Relaxed structures: Nb3Rh

In Nb3Rh, one Nb atom in 24 was replaced by Mn or W. All runs used one cell of 32 atoms, in which the atoms and the lattice relaxed.

Nb3Rh (Pm-3n), relaxed in HSE03:
{"group": "Pm-3n", "cell": {"a": 5.128}, "sites": [["Nb", "6d", 0, 0.25, 0.5], ["Rh", "2a", 0, 0, 0]]}

Mn substituting for Nb in Nb3Rh (Pm-3n), 1 in 24, spin-polarized, relaxed in r2SCAN:
{"group": "I-4m2", "cell": {"a": 10.267, "c": 10.273}, "sites": [["Mn", "2d", 0, 0.5, 0.75], ["Nb", "2a", 0, 0, 0], ["Nb", "2b", 0, 0, 0.5], ["Nb", "2c", 0, 0.5, 0.25], ["Nb", "4e", 0, 0, 0.2503], ["Nb", "4f", 0, 0.5, 0.5015], ["Nb", "16j", 0.1248, 0.2527, 0.6263], ["Nb", "16j", 0.1255, 0.2509, 0.1262], ["Rh", "8i", 0, 0.2498, 0.3761], ["Rh", "8i", 0, 0.25, 0.8761]]}

Mn substituting for Nb in Nb3Rh (Pm-3n), 1 in 24, spin-polarized, relaxed in PBEsol:
{"group": "I-4m2", "cell": {"a": 10.189, "c": 10.161}, "sites": [["Mn", "2d", 0, 0.5, 0.75], ["Nb", "2a", 0, 0, 0], ["Nb", "2b", 0, 0, 0.5], ["Nb", "2c", 0, 0.5, 0.25], ["Nb", "4e", 0, 0, 0.2503], ["Nb", "4f", 0, 0.5, 0.5087], ["Nb", "16j", 0.1249, 0.253, 0.6262], ["Nb", "16j", 0.1252, 0.2513, 0.1259], ["Rh", "8i", 0, 0.2503, 0.3761], ["Rh", "8i", 0, 0.2507, 0.8753]]}

Mn substituting for Nb in Nb3Rh (Pm-3n), 1 in 24, spin-polarized, relaxed in HSE03 (doubtful):
{"group": "I-4m2", "cell": {"a": 10.221, "c": 10.274}, "sites": [["Mn", "2d", 0, 0.5, 0.75], ["Nb", "2a", 0, 0, 0], ["Nb", "2b", 0, 0, 0.5], ["Nb", "2c", 0, 0.5, 0.25], ["Nb", "4e", 0, 0, 0.25], ["Nb", "4f", 0, 0.5, 0.0053], ["Nb", "16j", 0.1245, 0.2527, 0.6262], ["Nb", "16j", 0.1259, 0.2503, 0.1265], ["Rh", "8i", 0, 0.2491, 0.3757], ["Rh", "8i", 0, 0.2497, 0.8771]]}

Mn substituting for Nb in Nb3Rh (Pm-3n), 1 in 24, spin-polarized, relaxed in HSE06 (doubtful):
{"group": "I-4m2", "cell": {"a": 10.215, "c": 10.274}, "sites": [["Mn", "2d", 0, 0.5, 0.75], ["Nb", "2a", 0, 0, 0], ["Nb", "2b", 0, 0, 0.5], ["Nb", "2c", 0, 0.5, 0.25], ["Nb", "4e", 0, 0, 0.25], ["Nb", "4f", 0, 0.5, 0.0058], ["Nb", "16j", 0.1244, 0.2529, 0.6262], ["Nb", "16j", 0.126, 0.2502, 0.1266], ["Rh", "8i", 0, 0.2488, 0.3754], ["Rh", "8i", 0, 0.25, 0.8774]]}

W substituting for Nb in Nb3Rh (Pm-3n), 1 in 24, relaxed in r2SCAN:
{"group": "I-4m2", "cell": {"a": 10.278, "c": 10.289}, "sites": [["Nb", "2a", 0, 0, 0], ["Nb", "2b", 0, 0, 0.5], ["Nb", "2c", 0, 0.5, 0.25], ["Nb", "4e", 0, 0, 0.2504], ["Nb", "4f", 0, 0.5, 0.5019], ["Nb", "16j", 0.1247, 0.252, 0.6258], ["Nb", "16j", 0.1251, 0.2499, 0.1253], ["Rh", "8i", 0, 0.2502, 0.3756], ["Rh", "8i", 0, 0.251, 0.8757], ["W", "2d", 0, 0.5, 0.75]]}

W substituting for Nb in Nb3Rh (Pm-3n), 1 in 24, relaxed in PBEsol:
{"group": "I-4m2", "cell": {"a": 10.2, "c": 10.213}, "sites": [["Nb", "2a", 0, 0, 0], ["Nb", "2b", 0, 0, 0.5], ["Nb", "2c", 0, 0.5, 0.25], ["Nb", "4e", 0, 0, 0.2503], ["Nb", "4f", 0, 0.5, 0.5016], ["Nb", "16j", 0.1247, 0.2519, 0.6257], ["Nb", "16j", 0.1251, 0.2499, 0.1253], ["Rh", "8i", 0, 0.2501, 0.3755], ["Rh", "8i", 0, 0.251, 0.8755], ["W", "2d", 0, 0.5, 0.75]]}

W substituting for Nb in Nb3Rh (Pm-3n), 1 in 24, relaxed in HSE03:
{"group": "I-4m2", "cell": {"a": 10.238, "c": 10.251}, "sites": [["Nb", "2a", 0, 0, 0], ["Nb", "2b", 0, 0, 0.5], ["Nb", "2c", 0, 0.5, 0.25], ["Nb", "4e", 0, 0, 0.2504], ["Nb", "4f", 0, 0.5, 0.5017], ["Nb", "16j", 0.1247, 0.2519, 0.6257], ["Nb", "16j", 0.125, 0.2499, 0.1253], ["Rh", "8i", 0, 0.2503, 0.3756], ["Rh", "8i", 0, 0.2511, 0.8757], ["W", "2d", 0, 0.5, 0.75]]}

W substituting for Nb in Nb3Rh (Pm-3n), 1 in 24, relaxed in HSE06:
{"group": "I-4m2", "cell": {"a": 10.232, "c": 10.246}, "sites": [["Nb", "2a", 0, 0, 0], ["Nb", "2b", 0, 0, 0.5], ["Nb", "2c", 0, 0.5, 0.25], ["Nb", "4e", 0, 0, 0.2504], ["Nb", "4f", 0, 0.5, 0.5017], ["Nb", "16j", 0.1247, 0.2519, 0.6257], ["Nb", "16j", 0.125, 0.2498, 0.1253], ["Rh", "8i", 0, 0.2504, 0.3755], ["Rh", "8i", 0, 0.2513, 0.8756], ["W", "2d", 0, 0.5, 0.75]]}
